La2Pt4Al3Sn (P-4m2)

The starting structure is a calculated one from the Alexandria database (agm004516578).

Structure relaxed by r2SCAN in our DFT code. Relaxed separately: PBEsol (our DFT code), the machine-learned potential SevenNet-0 and the hybrid HSE06 (our DFT code).

Computing times, on virtual CPUs of a shared AMD EPYC server
Method | k-points | One run
r2SCAN (our DFT code) | 7×7×3 | 49 s on 1 CPU
r2SCAN (VASP) | 7×7×3 | not given
PBEsol (our DFT code) | 7×7×3 | 44 s on 1 CPU
LAK (VASP) | 7×7×3 | not given
r2SCAN-L (VASP) | 7×7×3 | not given
HSE06 (our DFT code) | 7×7×3 | 1.9 min on 4 CPUs
SevenNet-0 | n/a | under 1 s on 1 CPU
One run is the wall time to compute the 10-atom cell from scratch, at fixed geometry with those k-points, plus any analysis of its bands, orbitals and charges, which differs between methods.

HSE06 tends to make a metal's bands too wide and its moments too large, so a GGA is often nearer to measurement. The density of states is a broadened average over interpolated bands, and can be 20% or more from the value at the Fermi level itself. The k-mesh alone can make changes of about 3% in the density of states, so its trend here is hardly resolved.

The crystal is tetragonal (P-4m2). Its primitive cell in POSCAR format:
La2Pt4Al3Sn
1.0
4.4013 0 0
0 4.4013 0
0 0 10.4503
Al Sn La Pt
3 1 2 4
Direct
0.5 0.5 0.5
0 0.5 0.8801
0.5 0 0.1199
0 0 0.5
0 0.5 0.2461
0.5 0 0.7539
0 0 0
0.5 0.5 0
0 0.5 0.6423
0.5 0 0.3577

Method | Formation energy (eV/atom) | Bulk modulus (GPa) | Density of states within 0.4 eV of E_F (states/eV per atom)
r2SCAN | −1.151 | n/a | 0.54
PBEsol | −1.047 | 124 | 0.59
SevenNet-0 | −1.058 | n/a | n/a
HSE06 | −1.213 | n/a | 0.47

At 0 K, PBEsol finds no imaginary vibration at the zone centre, though SevenNet-0 finds a vibration that is very soft or unstable.